Relaxed structures: PrAuSn

In PrAuSn, every Sn atom was replaced by Cd or Pb. Each began in the structure of PrAuSn, and the atoms and the lattice relaxed within its symmetry.

PrAuSn (P63/mmc), spin-polarized, unstable to distortion according to a learned potential, relaxed in PBE (VASP):
{"group": "P6_3/mmc", "cell": {"a": 4.755, "c": 7.984}, "sites": [["Au", "2d", "1/3", "2/3", 0.75], ["Pr", "2a", 0, 0, 0], ["Sn", "2c", "1/3", "2/3", 0.25]]}

PrAuPb (P63/mmc), spin-polarized, unstable to distortion according to a learned potential, relaxed in PBE (VASP):
{"group": "P6_3/mmc", "cell": {"a": 4.937, "c": 7.603}, "sites": [["Au", "2d", "1/3", "2/3", 0.75], ["Pb", "2c", "1/3", "2/3", 0.25], ["Pr", "2a", 0, 0, 0]]}

PrAuPb (P63/mmc), held on the lattice of PrAuSn, spin-polarized, relaxed in PBE (VASP):
{"group": "P6_3/mmc", "cell": {"a": 4.755, "c": 7.984}, "sites": [["Au", "2d", "1/3", "2/3", 0.75], ["Pb", "2c", "1/3", "2/3", 0.25], ["Pr", "2a", 0, 0, 0]]}
